Computed properties of Ag2HgSnSTe3 (Cm)

The starting structure is a calculated one from the Open Quantum Materials Database.

Method
VASP relaxed the cell in r2SCAN, with PBE PAW potentials (S, Ag, Sn_d, Te, Hg), a 450 eV cutoff, Gaussian smearing of 0.02 eV. That geometry also served for the hybrid HSE06 (VASP). A copy was also relaxed with PBEsol (VASP) and the machine-learned potential PET-OMat-S.

Computing times, on virtual CPUs of a shared AMD EPYC server
Method | k-points | One run
r2SCAN (VASP) | 5×5×5 | not given
r2SCAN (GPAW) | 5×5×5 | 5.8 min on 8 CPUs
PBEsol (VASP) | 5×5×5 | not given
OFR2 (VASP) | 5×5×5 | not given
PBEsol0 (VASP) | 3×3×3 | not given
HSE06 (VASP) | 3×3×3 | not given
G0W0@r2SCAN (VASP) | 3×3×2 | not given
evGW@r2SCAN (VASP) | 2×2×2 | not given
PET-OMat-S | n/a | under 1 s on 1 CPU
One run is the wall time to compute the 8-atom cell from scratch, at fixed geometry with those k-points, plus any analysis of its bands, orbitals and charges, which differs between methods.

Spin-orbit coupling is left out of the properties listed below, though the crystal holds Hg and Te. The formation energy's elemental references include the S8 molecule.

Structure
The crystal is monoclinic (Cm). Its primitive cell in POSCAR format:
Ag2HgSnSTe3
1.0
2.5612 3.5914 -4.5012
2.5612 3.5914 4.5012
2.6078 -7.22 0
S Ag Sn Te Hg
1 2 1 3 1
Direct
0.1236 0.1236 0.2424
0.7686 0.2106 0.001
0.2106 0.7686 0.001
0.0058 0.0058 0.4637
0.6188 0.6188 0.1953
0.8677 0.3546 0.7332
0.3546 0.8677 0.7332
0.5068 0.5068 0.4758

Ag has 1 S at 2.51 and 3 Te at 2.77 to 2.81 Å; Sn has 1 S at 2.44 and 3 Te at 2.79 to 2.81 Å; Hg has 1 S at 2.78 and 3 Te at 2.83 Å.

Properties
Property | r2SCAN | HSE06 | PBEsol | PET-OMat-S
Band gap (eV) | 0.11 | 0.45 | 0.00 | n/a
Formation energy (eV/atom) | −0.201 | n/a | −0.125 | −0.173
Volume per atom (Å³) | 31.35 | n/a | 30.34 | 32.29
Bulk modulus (GPa) | n/a | n/a | n/a | 35

Stability
At 0 K, PET-OMat-S finds no imaginary vibration in a supercell of 64 atoms.